Relaxed structures: NbZrN2

In NbZrN2, one N atom in 18 was replaced by C, O or S. All runs used one cell of 36 atoms, in which the atoms and the lattice relaxed.

C substituting for N in NbZrN2 (P-6m2), 1 in 18, relaxed in PBEsol:
{"group": "R3m", "cell": {"a": 9.153, "c": 16.501}, "sites": [["C", "3a", 0, 0, 0.0316], ["N", "3a", 0, 0, 0.1917], ["N", "3a", 0, 0, 0.3641], ["N", "3a", 0, 0, 0.5244], ["N", "3a", 0, 0, 0.698], ["N", "3a", 0, 0, 0.8572], ["N", "18c", 0.0002, 0.3347, 0.0312], ["N", "18c", 0.0002, 0.3319, 0.5244], ["Nb", "9b", 0.2215, 0.1107, 0.4444], ["Nb", "9b", 0.222, 0.444, 0.7772], ["Nb", "9b", 0.2221, 0.4442, 0.4446], ["Zr", "9b", 0.1108, 0.5554, 0.6118], ["Zr", "9b", 0.1109, 0.5555, 0.944], ["Zr", "9b", 0.111, 0.222, 0.6112]]}

O substituting for N in NbZrN2 (P-6m2), 1 in 18, relaxed in PBEsol:
{"group": "R3m", "cell": {"a": 9.12, "c": 16.587}, "sites": [["N", "3a", 0, 0, 0.1898], ["N", "3a", 0, 0, 0.3649], ["N", "3a", 0, 0, 0.5241], ["N", "3a", 0, 0, 0.6978], ["N", "3a", 0, 0, 0.8578], ["N", "18c", 0.0002, 0.3331, 0.8577], ["N", "18c", 0.0017, 0.3349, 0.6981], ["Nb", "9b", 0.2205, 0.441, 0.7794], ["Nb", "9b", 0.2218, 0.4437, 0.111], ["Nb", "9b", 0.2221, 0.111, 0.7774], ["O", "3a", 0, 0, 0.0305], ["Zr", "9b", 0.109, 0.5545, 0.6096], ["Zr", "9b", 0.1109, 0.2218, 0.2782], ["Zr", "9b", 0.111, 0.5555, 0.2778]]}

S substituting for N in NbZrN2 (P-6m2), 1 in 18, relaxed in PBEsol:
{"group": "R3m", "cell": {"a": 9.196, "c": 16.716}, "sites": [["N", "3a", 0, 0, 0.0308], ["N", "3a", 0, 0, 0.1893], ["N", "3a", 0, 0, 0.5267], ["N", "3a", 0, 0, 0.6985], ["N", "3a", 0, 0, 0.8574], ["N", "18c", 0.001, 0.3293, 0.8576], ["N", "18c", 0.0014, 0.3341, 0.6981], ["Nb", "9b", 0.2156, 0.4312, 0.1154], ["Nb", "9b", 0.2216, 0.1108, 0.7775], ["Nb", "9b", 0.2222, 0.1111, 0.1103], ["S", "3a", 0, 0, 0.3643], ["Zr", "9b", 0.0992, 0.5496, 0.9398], ["Zr", "9b", 0.1105, 0.221, 0.6118], ["Zr", "9b", 0.1109, 0.2218, 0.9448]]}
